Relaxed structures: Ba4ZnAl

One point defect at a time was put into Ba4ZnAl: Zn vacancy; Al interstitial; Ar interstitial. The perfect cell has 24 atoms. Its lattice was held, and the atoms relaxed.

Ba4ZnAl (P4/mmm), relaxed in PBEsol:
{"group": "P4/mmm", "cell": {"a": 4.09, "c": 14.771}, "sites": [["Al", "1d", 0.5, 0.5, 0.5], ["Ba", "2g", 0, 0, 0.3705], ["Ba", "2h", 0.5, 0.5, 0.1258], ["Zn", "1a", 0, 0, 0]]}

A neutral Zn vacancy in Ba4ZnAl (P4/mmm), 24-atom cell, relaxed in r2SCAN:
{"group": "I4/mmm", "cell": {"a": 8.359, "c": 30.889}, "sites": [["Al", "8f", 0.25, 0.25, 0.25], ["Ba", "4e", 0, 0, 0.1871], ["Ba", "4e", 0, 0, 0.3141], ["Ba", "8g", 0, 0.5, 0.1863], ["Ba", "16m", 0.246, 0.246, 0.4383], ["Zn", "2b", 0, 0, 0.5], ["Zn", "4c", 0, 0.5, 0]]}

A neutral Zn vacancy in Ba4ZnAl (P4/mmm), 24-atom cell, relaxed in PBEsol:
{"group": "I4/mmm", "cell": {"a": 8.18, "c": 29.541}, "sites": [["Al", "8f", 0.25, 0.25, 0.25], ["Ba", "4e", 0, 0, 0.1855], ["Ba", "4e", 0, 0, 0.3151], ["Ba", "8g", 0, 0.5, 0.185], ["Ba", "16m", 0.2458, 0.2458, 0.4366], ["Zn", "2b", 0, 0, 0.5], ["Zn", "4c", 0, 0.5, 0]]}

A neutral Al interstitial in Ba4ZnAl (P4/mmm), 24-atom cell, relaxed in r2SCAN:
{"group": "I4mm", "cell": {"a": 8.359, "c": 30.889}, "sites": [["Al", "2a", 0, 0, 0.4975], ["Al", "8c", 0.246, 0.246, 0.2488], ["Ba", "2a", 0, 0, 0.1864], ["Ba", "2a", 0, 0, 0.3136], ["Ba", "2a", 0, 0, 0.6899], ["Ba", "2a", 0, 0, 0.8122], ["Ba", "4b", 0, 0.5, 0.1821], ["Ba", "4b", 0, 0.5, 0.3098], ["Ba", "8c", 0.2397, 0.2397, 0.0564], ["Ba", "8c", 0.2492, 0.2492, 0.4333], ["Zn", "2a", 0, 0, 0.5843], ["Zn", "2a", 0, 0, 0.9902], ["Zn", "4b", 0, 0.5, 0.4939]]}

A neutral Al interstitial in Ba4ZnAl (P4/mmm), 24-atom cell, relaxed in PBEsol:
{"group": "I4mm", "cell": {"a": 8.18, "c": 29.541}, "sites": [["Al", "2a", 0, 0, 0.4953], ["Al", "8c", 0.2447, 0.2447, 0.2501], ["Ba", "2a", 0, 0, 0.1856], ["Ba", "2a", 0, 0, 0.3162], ["Ba", "2a", 0, 0, 0.6917], ["Ba", "2a", 0, 0, 0.8141], ["Ba", "4b", 0, 0.5, 0.1813], ["Ba", "4b", 0, 0.5, 0.3117], ["Ba", "8c", 0.2387, 0.2387, 0.0569], ["Ba", "8c", 0.2496, 0.2496, 0.4308], ["Zn", "2a", 0, 0, 0.585], ["Zn", "2a", 0, 0, 0.989], ["Zn", "4b", 0, 0.5, 0.493]]}

A neutral Ar interstitial in Ba4ZnAl (P4/mmm), 24-atom cell, relaxed in r2SCAN:
{"group": "I4mm", "cell": {"a": 8.359, "c": 30.889}, "sites": [["Al", "8c", 0.2427, 0.2427, 0.7576], ["Ar", "2a", 0, 0, 0.4097], ["Ba", "2a", 0, 0, 0.193], ["Ba", "2a", 0, 0, 0.3082], ["Ba", "2a", 0, 0, 0.6925], ["Ba", "2a", 0, 0, 0.8239], ["Ba", "4b", 0, 0.5, 0.1964], ["Ba", "4b", 0, 0.5, 0.3223], ["Ba", "8c", 0.236, 0.236, 0.9553], ["Ba", "8c", 0.2498, 0.2498, 0.0755], ["Zn", "2a", 0, 0, 0.0192], ["Zn", "2a", 0, 0, 0.5216], ["Zn", "4b", 0, 0.5, 0.0138]]}

A neutral Ar interstitial in Ba4ZnAl (P4/mmm), 24-atom cell, relaxed in PBEsol:
{"group": "I4mm", "cell": {"a": 8.18, "c": 29.541}, "sites": [["Al", "8c", 0.2429, 0.2429, 0.7567], ["Ar", "2a", 0, 0, 0.4111], ["Ba", "2a", 0, 0, 0.1918], ["Ba", "2a", 0, 0, 0.3082], ["Ba", "2a", 0, 0, 0.6912], ["Ba", "2a", 0, 0, 0.824], ["Ba", "4b", 0, 0.5, 0.195], ["Ba", "4b", 0, 0.5, 0.3229], ["Ba", "8c", 0.2346, 0.2346, 0.9542], ["Ba", "8c", 0.2498, 0.2498, 0.0774], ["Zn", "2a", 0, 0, 0.0204], ["Zn", "2a", 0, 0, 0.5222], ["Zn", "4b", 0, 0.5, 0.0143]]}
